Relaxed structures: La2W2O9

In La2W2O9, one O atom in 18 (site 7 of 9) was replaced by P or S. All runs used one cell of 26 atoms, in which the atoms and the lattice relaxed.

La2W2O9 (P-1), relaxed in r2SCAN+D3(BJ)-ATM:
{"group": "P-1", "cell": {"a": 7.037, "b": 7.258, "c": 7.286, "alpha": 70.33, "beta": 83.49, "gamma": 85.15}, "sites": [["La", "2i", 0.1245, 0.4151, 0.2702], ["La", "2i", 0.3428, 0.8485, 0.7421], ["O", "2i", 0.0084, 0.095, 0.2265], ["O", "2i", 0.1541, 0.3518, 0.6498], ["O", "2i", 0.157, 0.7448, 0.493], ["O", "2i", 0.1818, 0.5268, 0.9041], ["O", "2i", 0.2273, 0.8128, 0.0915], ["O", "2i", 0.3115, 0.0906, 0.4163], ["O", "2i", 0.3575, 0.1941, 0.0533], ["O", "2i", 0.479, 0.4634, 0.293], ["O", "2i", 0.4886, 0.1553, 0.7202], ["W", "2i", 0.2208, 0.9377, 0.2716], ["W", "2i", 0.3435, 0.3536, 0.7963]]}

P substituting for O (site 7 of 9) in La2W2O9 (P-1), 1 in 18, spin-polarized, relaxed in HSE06:
26
Lattice="-7.0929 -0.073 0.0037 -0.8381 -2.2977 -6.9695 -0.679 -7.3269 0.1512" pbc="T T T"
P -5.921 -8.218 -6.638
O -2.351 -5.99 -6.199
O -6.401 -3.747 -6.051
W -3.332 -4.464 -5.483
O -1.325 -8.708 -5.041
La -7.256 -5.96 -5.03
O -4.138 -2.864 -4.979
La -3.598 -7.938 -4.927
W -6.225 -2.319 -4.912
O -4.564 -5.581 -4.797
O -1.883 -4.132 -4.462
O -6.032 -8.118 -3.938
O -1.99 -6.645 -3.25
O -6.404 -3.096 -3.304
O -2.663 -1.566 -2.795
O -6.811 -5.525 -2.654
O -3.911 -3.933 -2.117
O -4.411 -6.711 -1.957
W -5.316 -5.037 -1.783
La -1.447 -3.535 -1.786
W -2.416 -7.463 -1.744
La -4.979 -1.614 -1.702
O -0.322 -1.196 -1.562
O -6.188 -3.745 -0.733
O -2.256 -6.233 -0.452
O -2.697 -1.656 -0.299

P substituting for O (site 7 of 9) in La2W2O9 (P-1), 1 in 18, spin-polarized, relaxed in PBEsol:
26
Lattice="-7.0883 -0.0813 -0.0173 -0.8605 -2.3153 -6.8916 -0.6874 -7.2378 0.1008" pbc="T T T"
P -5.895 -8.186 -6.633
O -2.391 -5.966 -6.165
O -6.394 -3.766 -6.044
W -3.339 -4.431 -5.427
O -1.353 -8.622 -5.049
La -7.28 -5.983 -5.022
La -3.619 -7.855 -4.913
O -4.149 -2.834 -4.901
W -6.227 -2.335 -4.893
O -4.589 -5.537 -4.718
O -1.866 -4.09 -4.423
O -6.081 -8.009 -3.948
O -2.022 -6.592 -3.299
O -6.345 -3.148 -3.266
O -2.671 -1.594 -2.793
O -6.889 -5.522 -2.654
O -3.909 -3.877 -2.128
O -4.428 -6.649 -2.01
W -2.435 -7.402 -1.764
W -5.355 -4.973 -1.847
La -1.474 -3.569 -1.796
La -4.979 -1.604 -1.69
O -0.316 -1.218 -1.545
O -6.219 -3.721 -0.731
O -2.258 -6.108 -0.508
O -2.7 -1.576 -0.321

P substituting for O (site 7 of 9) in La2W2O9 (P-1), 1 in 18, spin-polarized, relaxed in r2SCAN:
26
Lattice="-7.1206 -0.0616 0.0069 -0.8346 -2.2948 -6.9656 -0.6703 -7.2856 0.1398" pbc="T T T"
P -5.905 -8.239 -6.665
O -2.365 -5.958 -6.205
O -6.422 -3.754 -6.037
W -3.335 -4.428 -5.473
O -1.309 -8.644 -5.081
La -7.268 -5.959 -5.045
La -3.595 -7.897 -4.929
O -4.175 -2.85 -4.923
W -6.255 -2.313 -4.896
O -4.576 -5.556 -4.789
O -1.879 -4.089 -4.454
O -6.063 -8.053 -3.933
O -1.974 -6.614 -3.29
O -6.454 -3.085 -3.283
O -2.645 -1.573 -2.793
O -6.84 -5.522 -2.652
O -3.935 -3.884 -2.121
O -4.393 -6.665 -2.012
W -2.388 -7.418 -1.761
W -5.336 -5.011 -1.79
La -1.465 -3.593 -1.783
La -4.989 -1.579 -1.681
O -0.298 -1.176 -1.535
O -6.22 -3.737 -0.717
O -2.224 -6.114 -0.519
O -2.701 -1.573 -0.283

P substituting for O (site 7 of 9) in La2W2O9 (P-1), 1 in 18, spin-polarized, relaxed in r2SCAN+D3(BJ)-ATM:
26
Lattice="-7.1076 -0.0596 0.0011 -0.8381 -2.2932 -6.9425 -0.6672 -7.2555 0.1305" pbc="T T T"
P -5.889 -8.211 -6.658
O -2.368 -5.938 -6.187
O -6.409 -3.747 -6.033
W -3.331 -4.41 -5.453
O -1.311 -8.615 -5.081
La -7.256 -5.944 -5.039
La -3.591 -7.865 -4.919
O -4.172 -2.834 -4.901
W -6.248 -2.309 -4.888
O -4.573 -5.535 -4.766
O -1.872 -4.066 -4.441
O -6.064 -8.018 -3.93
O -1.974 -6.589 -3.298
O -6.439 -3.093 -3.276
O -2.637 -1.575 -2.786
O -6.841 -5.518 -2.646
O -3.927 -3.867 -2.128
O -4.384 -6.643 -2.023
W -2.379 -7.389 -1.764
W -5.331 -4.992 -1.804
La -1.468 -3.599 -1.782
La -4.979 -1.572 -1.675
O -0.292 -1.171 -1.526
O -6.212 -3.726 -0.719
O -2.216 -6.07 -0.537
O -2.696 -1.552 -0.282

S substituting for O (site 7 of 9) in La2W2O9 (P-1), 1 in 18, relaxed in HSE06:
26
Lattice="-7.0823 -0.0457 0.0903 -0.7416 -2.0821 -6.9245 -0.6542 -7.566 0.4627" pbc="T T T"
S -6.117 -7.902 -6.062
O -2.112 -5.749 -6.139
O -6.28 -3.419 -6.091
W -3.226 -4.377 -5.382
La -7.039 -5.417 -4.979
O -3.995 -2.743 -4.982
W -6.162 -2.085 -4.788
O -4.449 -5.512 -4.747
O -1.321 -8.885 -4.516
La -3.586 -8.043 -4.518
O -1.846 -4.082 -4.228
O -5.848 -8.368 -3.401
O -6.372 -3.146 -3.367
O -2.032 -6.694 -2.715
O -2.651 -1.517 -2.73
O -6.578 -5.557 -2.463
O -3.835 -4.19 -1.897
La -1.343 -3.456 -1.753
La -4.912 -1.704 -1.591
O -0.292 -1.176 -1.582
O -4.421 -6.912 -1.483
W -5.208 -5.225 -1.394
W -2.404 -7.68 -1.318
O -6.082 -3.687 -0.646
O -2.7 -1.815 -0.277
O -2.323 -6.632 0.127

S substituting for O (site 7 of 9) in La2W2O9 (P-1), 1 in 18, relaxed in PBEsol:
26
Lattice="-7.019 -0.002 -0.0264 -0.8353 -2.1841 -6.8852 -0.5975 -7.3905 0.2818" pbc="T T T"
S -5.968 -7.861 -6.276
O -2.265 -5.89 -6.08
O -6.271 -3.535 -6.127
W -3.279 -4.373 -5.387
La -7.101 -5.578 -4.978
O -4.048 -2.732 -4.98
W -6.158 -2.154 -4.864
O -1.333 -8.818 -4.762
La -3.521 -7.873 -4.776
O -4.532 -5.471 -4.69
O -1.851 -4.047 -4.305
O -5.858 -8.15 -3.671
O -6.37 -3.14 -3.374
O -1.936 -6.601 -3.107
O -2.643 -1.526 -2.796
O -6.667 -5.51 -2.524
O -3.821 -3.989 -2.084
O -4.327 -6.742 -1.771
La -1.358 -3.463 -1.752
La -4.879 -1.645 -1.683
W -2.317 -7.492 -1.614
W -5.189 -5.079 -1.609
O -0.276 -1.165 -1.618
O -6.078 -3.611 -0.755
O -2.614 -1.727 -0.327
O -2.194 -6.32 -0.249

S substituting for O (site 7 of 9) in La2W2O9 (P-1), 1 in 18, relaxed in r2SCAN:
26
Lattice="-7.065 -0.0017 -0.0109 -0.8254 -2.1735 -6.9367 -0.6018 -7.4325 0.31" pbc="T T T"
S -6.016 -7.926 -6.318
O -2.274 -5.911 -6.1
O -6.315 -3.533 -6.129
W -3.296 -4.384 -5.408
La -7.14 -5.615 -5.002
O -4.076 -2.754 -4.988
W -6.204 -2.157 -4.866
O -1.326 -8.844 -4.758
La -3.539 -7.917 -4.799
O -4.543 -5.493 -4.723
O -1.865 -4.059 -4.336
O -5.894 -8.198 -3.67
O -6.429 -3.128 -3.384
O -1.923 -6.614 -3.103
O -2.641 -1.503 -2.786
O -6.666 -5.526 -2.525
O -3.853 -4.006 -2.075
O -4.329 -6.753 -1.786
La -1.369 -3.491 -1.74
La -4.907 -1.623 -1.661
W -2.308 -7.506 -1.622
W -5.207 -5.103 -1.591
O -0.274 -1.136 -1.622
O -6.104 -3.628 -0.747
O -2.2 -6.34 -0.254
O -2.638 -1.755 -0.288

S substituting for O (site 7 of 9) in La2W2O9 (P-1), 1 in 18, relaxed in r2SCAN+D3(BJ)-ATM:
26
Lattice="-7.0496 -0.0065 -0.0131 -0.827 -2.1795 -6.9222 -0.606 -7.373 0.2849" pbc="T T T"
S -5.983 -7.938 -6.357
O -2.286 -5.897 -6.097
O -6.303 -3.559 -6.095
W -3.291 -4.365 -5.395
La -7.135 -5.674 -4.993
O -4.084 -2.749 -4.946
W -6.2 -2.172 -4.852
O -1.331 -8.782 -4.804
La -3.541 -7.869 -4.812
O -4.538 -5.479 -4.71
O -1.853 -4.043 -4.34
O -5.918 -8.114 -3.704
O -6.426 -3.101 -3.346
O -1.91 -6.581 -3.152
O -2.624 -1.51 -2.781
O -6.675 -5.501 -2.529
O -3.852 -3.957 -2.094
O -4.311 -6.702 -1.844
W -2.299 -7.442 -1.652
La -1.38 -3.494 -1.73
La -4.898 -1.594 -1.651
W -5.204 -5.062 -1.621
O -0.267 -1.121 -1.596
O -6.095 -3.618 -0.74
O -2.189 -6.231 -0.323
O -2.629 -1.705 -0.28
